Relaxed structures: Ti4Nb4Ir

Films of Ti4Nb4Ir were cut with (100) or (110) faces. Each has the bulk's composition, and bare surfaces. Indices refer to the conventional cell of the ordered crystal (I4/mmm). The in-plane lattice was held at the bulk's, and all atoms relaxed.

Ti4Nb4Ir (I4/mmm), relaxed in PBEsol:
{"group": "I4/mmm", "cell": {"a": 9.649, "c": 3.166}, "sites": [["Ir", "2a", 0, 0, 0], ["Nb", "8i", 0, 0.333, 0], ["Ti", "8h", 0.1591, 0.1591, 0.5]]}

The (100) surface of Ti4Nb4Ir (I4/mmm), 9.6 Å film, relaxed in r2SCAN:
18
Lattice="9.7616 0 0 0 3.184 0 0 0 21.0491" pbc="T T F"
Nb 0 0 6.566
Ti 3.353 0 6.687
Ti 6.408 0 6.687
Nb 1.648 1.592 8.045
Nb 8.114 1.592 8.045
Ir 4.881 1.592 8.063
Nb 0 0 9.652
Ti 3.314 0 9.671
Ti 6.447 0 9.671
Ti 1.567 1.592 11.378
Nb 4.881 1.592 11.397
Ti 8.195 1.592 11.378
Ir 0 0 12.987
Nb 3.233 0 13.004
Nb 6.528 0 13.004
Ti 1.527 1.592 14.362
Ti 8.234 1.592 14.362
Nb 4.881 1.592 14.483

The (100) surface of Ti4Nb4Ir (I4/mmm), 9.6 Å film, relaxed in PBEsol:
18
Lattice="9.6493 0 0 0 3.1663 0 0 0 21.0491" pbc="T T F"
Nb 0 0 6.615
Ti 3.309 0 6.708
Ti 6.34 0 6.708
Nb 1.637 1.583 8.08
Ir 4.825 1.583 8.096
Nb 8.012 1.583 8.08
Nb 0 0 9.675
Ti 3.273 0 9.673
Ti 6.376 0 9.673
Ti 1.551 1.583 11.376
Nb 4.825 1.583 11.374
Ti 8.098 1.583 11.376
Ir 0 0 12.953
Nb 3.187 0 12.969
Nb 6.462 0 12.969
Ti 1.515 1.583 14.341
Ti 8.134 1.583 14.341
Nb 4.825 1.583 14.434

The (110) surface of Ti4Nb4Ir (I4/mmm), 13.6 Å film, relaxed in r2SCAN:
18
Lattice="3.184 0 0 -1.592 6.9025 0 0 0 24.3643" pbc="T T F"
Nb 1.592 2.402 6.464
Nb 0 4.501 6.464
Ti 0 0 6.679
Ir 1.592 0 8.714
Ti 0 2.242 8.711
Ti 1.592 4.661 8.711
Ti 0 0 10.92
Nb 1.592 2.319 11.021
Nb 0 4.584 11.021
Nb 0 2.319 13.343
Nb 1.592 4.584 13.343
Ti 1.592 0 13.444
Ir 0 0 15.65
Ti 1.592 2.242 15.653
Ti 0 4.661 15.653
Ti 1.592 0 17.685
Nb 0 2.402 17.9
Nb 1.592 4.501 17.9

The (110) surface of Ti4Nb4Ir (I4/mmm), 13.6 Å film, relaxed in PBEsol:
18
Lattice="3.1663 0 0 -1.5831 6.8231 0 0 0 24.3643" pbc="T T F"
Nb 1.583 2.357 6.544
Nb 0 4.466 6.544
Ti 0 0 6.704
Ir 1.583 0 8.748
Ti 0 2.215 8.753
Ti 1.583 4.608 8.753
Ti 0 0 10.936
Nb 1.583 2.28 11.031
Nb 0 4.543 11.031
Nb 0 2.28 13.333
Nb 1.583 4.543 13.333
Ti 1.583 0 13.428
Ir 0 0 15.617
Ti 1.583 2.215 15.612
Ti 0 4.608 15.612
Ti 1.583 0 17.661
Nb 0 2.357 17.82
Nb 1.583 4.466 17.82
